Relaxed structures: PdIn

The amount of Hg in strained PdIn was varied, by putting it in place of one In atom in cells of 32, 16 and 8 atoms. In each cell the atoms and the lattice normal to the strained plane relaxed.

Hg substituting for In in PdIn (P4/mmm), under +1% of biaxial strain in the (001) plane, 6.25% Hg, relaxed in PBE (VASP):
{"group": "I4/mmm", "cell": {"a": 9.443, "c": 12.989}, "sites": [["Hg", "2a", 0, 0, 0], ["In", "2b", 0, 0, 0.5], ["In", "4c", 0, 0.5, 0], ["In", "4d", 0, 0.5, 0.25], ["In", "4e", 0, 0, 0.2471], ["In", "8f", 0.25, 0.25, 0.25], ["In", "8h", 0.2478, 0.2478, 0], ["Pd", "16n", 0, 0.2486, 0.3756], ["Pd", "16n", 0, 0.2554, 0.1274]]}

Hg substituting for In in PdIn (P4/mmm), under +1% of biaxial strain in the (001) plane, 12.5% Hg, relaxed in PBE (VASP):
{"group": "I4/mmm", "cell": {"a": 6.677, "c": 13.016}, "sites": [["Hg", "2a", 0, 0, 0], ["In", "2b", 0, 0, 0.5], ["In", "4c", 0, 0.5, 0], ["In", "4d", 0, 0.5, 0.25], ["In", "4e", 0, 0, 0.2434], ["Pd", "16m", 0.2424, 0.2424, 0.3728]]}

Hg substituting for In in PdIn (P4/mmm), under +1% of biaxial strain in the (001) plane, 25% Hg, relaxed in PBE (VASP):
{"group": "I4/mmm", "cell": {"a": 6.677, "c": 6.511}, "sites": [["Hg", "2a", 0, 0, 0], ["In", "2b", 0, 0, 0.5], ["In", "4c", 0, 0.5, 0], ["Pd", "8f", 0.25, 0.25, 0.25]]}
